Relaxed structures: Co2B

In Co2B, one Co atom in 16 was replaced by Mn, Ni or Zn. All runs used one cell of 24 atoms, in which the atoms and the lattice relaxed.

Mn substituting for Co in Co2B (I4/mcm), 1 in 16, spin-polarized, relaxed in PBEsol:
{"group": "Imm2", "cell": {"a": 6.984, "b": 8.338, "c": 6.937}, "sites": [["B", "8e", 0.2455, 0.3699, 0.249], ["B", "8e", 0.2498, 0.3744, 0.7499], ["Co", "2a", 0, 0, 0.1667], ["Co", "2b", 0, 0.5, 0.1668], ["Co", "2b", 0, 0.5, 0.8315], ["Co", "4c", 0.1671, 0, 0.5024], ["Co", "4c", 0.1678, 0.5, 0.4985], ["Co", "4d", 0, 0.2484, 0.6671], ["Co", "4d", 0, 0.2494, 0.3349], ["Co", "8e", 0.1649, 0.2496, 0.9997], ["Mn", "2a", 0, 0, 0.8348]]}

Mn substituting for Co in Co2B (I4/mcm), 1 in 16, spin-polarized, relaxed in r2SCAN (doubtful):
{"group": "Imm2", "cell": {"a": 7.036, "b": 8.454, "c": 7.001}, "sites": [["B", "8e", 0.2455, 0.3702, 0.2485], ["B", "8e", 0.2496, 0.122, 0.2496], ["Co", "2a", 0, 0, 0.1728], ["Co", "2b", 0, 0.5, 0.168], ["Co", "2b", 0, 0.5, 0.8329], ["Co", "4c", 0.1664, 0.5, 0.499], ["Co", "4c", 0.1696, 0, 0.5031], ["Co", "4d", 0, 0.2492, 0.3317], ["Co", "4d", 0, 0.2508, 0.666], ["Co", "8e", 0.1667, 0.2488, 0.9995], ["Mn", "2a", 0, 0, 0.8369]]}

Ni substituting for Co in Co2B (I4/mcm), 1 in 16, spin-polarized, relaxed in PBEsol:
{"group": "Imm2", "cell": {"a": 6.946, "b": 8.357, "c": 6.935}, "sites": [["B", "8e", 0.2493, 0.1233, 0.2493], ["B", "8e", 0.2498, 0.3753, 0.2501], ["Co", "2a", 0, 0, 0.1699], ["Co", "2b", 0, 0.5, 0.1669], ["Co", "2b", 0, 0.5, 0.8344], ["Co", "4c", 0.1644, 0.5, 0.4997], ["Co", "4c", 0.1679, 0, 0.5007], ["Co", "4d", 0, 0.2497, 0.3329], ["Co", "4d", 0, 0.2513, 0.6662], ["Co", "8e", 0.1671, 0.2496, 0.9994], ["Ni", "2a", 0, 0, 0.834]]}

Ni substituting for Co in Co2B (I4/mcm), 1 in 16, spin-polarized, relaxed in r2SCAN (doubtful):
{"group": "Imm2", "cell": {"a": 6.972, "b": 8.479, "c": 6.98}, "sites": [["B", "8e", 0.2484, 0.1235, 0.2504], ["B", "8e", 0.2496, 0.3771, 0.2498], ["Co", "2a", 0, 0, 0.1682], ["Co", "2b", 0, 0.5, 0.1678], ["Co", "2b", 0, 0.5, 0.8317], ["Co", "4c", 0.1657, 0.5, 0.5012], ["Co", "4c", 0.1707, 0, 0.5006], ["Co", "4d", 0, 0.2497, 0.3314], ["Co", "4d", 0, 0.2504, 0.6684], ["Co", "8e", 0.1685, 0.2495, 0.9986], ["Ni", "2a", 0, 0, 0.8336]]}

Zn substituting for Co in Co2B (I4/mcm), 1 in 16, spin-polarized, relaxed in PBEsol:
{"group": "Imm2", "cell": {"a": 7.016, "b": 8.347, "c": 6.944}, "sites": [["B", "8e", 0.2405, 0.3608, 0.2462], ["B", "8e", 0.2495, 0.1262, 0.249], ["Co", "2a", 0, 0, 0.1778], ["Co", "2b", 0, 0.5, 0.1689], ["Co", "2b", 0, 0.5, 0.8323], ["Co", "4c", 0.165, 0.5, 0.4972], ["Co", "4c", 0.1702, 0, 0.5059], ["Co", "4d", 0, 0.2484, 0.3365], ["Co", "4d", 0, 0.2494, 0.6652], ["Co", "8e", 0.1651, 0.2489, 0.9974], ["Zn", "2a", 0, 0, 0.8413]]}

Zn substituting for Co in Co2B (I4/mcm), 1 in 16, spin-polarized, relaxed in r2SCAN (doubtful):
{"group": "Imm2", "cell": {"a": 7.055, "b": 8.454, "c": 6.975}, "sites": [["B", "8e", 0.2404, 0.3651, 0.2466], ["B", "8e", 0.2494, 0.1223, 0.2492], ["Co", "2a", 0, 0, 0.1772], ["Co", "2b", 0, 0.5, 0.1695], ["Co", "2b", 0, 0.5, 0.8333], ["Co", "4c", 0.1637, 0.5, 0.4989], ["Co", "4c", 0.1719, 0, 0.5062], ["Co", "4d", 0, 0.2472, 0.3327], ["Co", "4d", 0, 0.2514, 0.6664], ["Co", "8e", 0.1665, 0.2481, 0.9971], ["Zn", "2a", 0, 0, 0.84]]}
